Crystal record: Ge2RhVTe6 (R3)

The starting structure is that of GeCrTe3 (R-3), with Cr replaced by equal parts of Rh and V in one ordered arrangement.

PBE+D3(BJ): plane-wave DFT (VASP), gave the structure

Computing times, on virtual CPUs of a shared server
Method | k-points | One run
PBE+D3(BJ) (VASP) | 6×6×6 | 2.4 min on 12 CPUs
One run is the wall time to compute the 10-atom cell from scratch, at fixed geometry with those k-points, plus any analysis of its bands, orbitals and charges, which differs between methods.

The density of states is a broadened average over interpolated bands, and can be 20% or more from the value at the Fermi level itself. The spins were started parallel, and another order may lie lower.

Property | PBE+D3(BJ)
Formation energy (eV/atom) | −0.176
Spin moment per atom (μB) | 0.22
Volume per atom (Å³) | 25.85
Density of states at E_F (states/eV per atom) | 0.40

It has no band gap in PBE+D3(BJ), and the states at the Fermi level are mainly V d and Te p.

The crystal is trigonal (R3). Its primitive cell in fractional coordinates:
a, b, c = 7.463, 7.463, 7.463 Å; α, β, γ = 54.83°, 54.83°, 54.83°
V 0.335 0.335 0.335
Ge 0.9356 0.9356 0.9356
Ge 0.0622 0.0622 0.0622
Rh 0.6656 0.6656 0.6656
Te 0.466 0.7194 0.0779
Te 0.0779 0.466 0.7194
Te 0.7194 0.0779 0.466
Te 0.538 0.2916 0.9088
Te 0.9088 0.538 0.2916
Te 0.2916 0.9088 0.538